Na5EuNbAs4 (Cc)

The starting structure is that of Na5SrTaP4 (Cc), with Sr replaced by Eu, P replaced by As, and Ta replaced by Nb.

VASP relaxed the atoms and the lattice in PBE+U, with PBE PAW potentials (Na_pv, As, Nb_pv, Eu), a 520 eV cutoff, Gaussian smearing of 0.1 eV, U = 6 eV on Eu f and 3×3×4 k-points along the computed cell's own vectors. The spins are collinear and spin–orbit coupling is left out, so no moment has an orbital part. An atom's moment is the part within a sphere round it, so the atoms' moments needn't add up to the cell's. In a test, a search of spin orders like the one below ended with antiparallel spins for three in four known antiferromagnets, and with parallel ones for seven in eight ferromagnets.

Computing times, on virtual CPUs of a shared server
Method | k-points | Work | Runs | Total CPU time
PBE+U (VASP) | 3×3×4 | 1 cell of 22 atoms, relaxed | 4 | 11 h
A total includes any relaxation, mostly from another method's geometry, and further runs for band edges, spin states, other properties or references, whose cells and meshes can differ.

The PBE+U formation energy is against the pure elements, each relaxed by the same method, and has no fitted corrections. In a test on known compounds, such values lay typically 0.05 eV per atom from measured enthalpies, and over 0.18 in one case of ten. It doesn't show whether the crystal is stable against other compounds.

The crystal is monoclinic (Cc). Its 22-atom cell in fractional coordinates:
a, b, c = 9.577, 9.577, 7.544 Å; α, β, γ = 90.39°, 90.39°, 120.05°
Na 0.5384 0.4727 0.6144
Na 0.9375 0.4708 0.6141
Na 0.4727 0.5384 0.1144
Na 0.4708 0.9375 0.1141
Na 0.1352 0.8543 0.7774
Na 0.7062 0.8463 0.8023
Na 0.1484 0.2919 0.7666
Na 0.8543 0.1352 0.2774
Na 0.2919 0.1484 0.2666
Na 0.8463 0.7062 0.3023
As 0.8117 0.1939 0.8921
As 0.3816 0.1901 0.8836
As 0.8134 0.6212 0.9075
As 0.1939 0.8117 0.3921
As 0.6212 0.8134 0.4075
As 0.1901 0.3816 0.3836
As 0.3294 0.6692 0.8318
As 0.6692 0.3294 0.3318
Nb 0.333 0.6629 0.5002
Nb 0.6629 0.333 0.0002
Eu 0.5322 0.0599 0.6071
Eu 0.0599 0.5322 0.1071

Spin moments in μB, in the same order of atoms:
PBE+U: 0.00 0.00 0.00 0.00 0.00 0.00 0.00 0.00 0.00 0.00 0.00 −0.01 0.01 0.00 −0.01 0.01 0.01 −0.01 0.00 0.00 6.74 −6.74

Property | Method and value
Net spin moment of the 22-atom cell | PBE+U gives 0.00 μB
Formation energy | PBE+U gives −0.619 eV/atom
Volume | PBE+U gives 27.22 Å³ per atom

In PBE+U the state given has antiparallel spins that cancel, and a gap at the computed k-points. Its spins started with sizes of 7 μB on Eu. The crystal was first relaxed from a start with parallel spins, and one other pattern of signs was then tried at that geometry. That lay 2 meV per atom of Eu below the first state, so it was relaxed in its turn and is the one given. The first had parallel spins, with a net moment of 14.00 μB for this cell. So small a difference leaves the true order open. The relaxation kept the symmetry of the atoms and their starting spins. Any distortions of under 0.02 Å were then averaged out.